Trigonal Al2SbAs from first principles

This crystal was derived from AlAs (P63/mmc) by making a 2 + 2 superlattice of As and Sb (0001) planes.

r2SCAN: meta-GGA DFT (VASP), gave the structure
PBEsol: plane-wave DFT (VASP), relaxed for itself
RPA@r2SCAN: random-phase approximation (VASP), at the r2SCAN geometry
PET-OMAD-S: machine-learned potential, relaxed for itself

Computing times, on virtual CPUs of a shared Intel Xeon server
Method | k-points | One run
r2SCAN (VASP) | 11×11×3 | 2.1 min on 1 CPU
PBEsol (VASP) | 11×11×3 | 40 s on 1 CPU
HSE06 (VASP) | 12×12×4 | 20 min on 16 CPUs
RPA@r2SCAN (VASP) | n/a | 79 min on 16 CPUs
PET-OMAD-S | n/a | under 1 s on 1 CPU
One run is the wall time to compute the 8-atom cell from scratch, at fixed geometry with those k-points, plus any analysis of its bands, orbitals and charges, which differs between methods. HSE06 (VASP) takes its exact exchange from every second k-point along each axis. The RPA's time for a cell covers about twenty starts of its program, on the primitive cell and several k-meshes, which count as one run.

A machine-learned potential finds that this structure, once disturbed, distorts and gains at least 8 meV per atom. The RPA's numerical error is about 5 meV per atom in a crystal with a clear gap and 15 in one without, or at times three times that, so it doesn't resolve smaller differences. The density of states is a broadened average over interpolated bands, and can be 20% or more from the value at the Fermi level itself.

Trigonal, P-3m1 (No. 164), with a = 3.838 Å, c = 12.981 Å
Al 2c (0, 0, 0.2745), 1a (0, 0, 0), 1b (0, 0, 1/2)
Sb 2d (1/3, 2/3, 0.1338)
As 2d (2/3, 1/3, 0.3846)

Property | Method and value
Formation energy (eV/atom) | r2SCAN gives −0.111, PBEsol gives −0.106, RPA@r2SCAN gives −0.188, PET-OMAD-S gives −0.107
Volume per atom (Å³) | r2SCAN gives 20.70, PBEsol gives 20.53, PET-OMAD-S gives 20.45
Bulk modulus (GPa) | r2SCAN gives 77, PBEsol gives 76, PET-OMAD-S gives 71
Density of states within 0.4 eV of E_F (states/eV per atom) | r2SCAN gives 0.30, PBEsol gives 0.34
Shear modulus (GPa) | r2SCAN gives 28, PET-OMAD-S gives 28
Debye temperature from elasticity (K) | r2SCAN gives 290, PET-OMAD-S gives 285

It has no band gap in r2SCAN. It has none in HSE06 either.

At 0 K, PBEsol finds no imaginary vibration at the zone centre.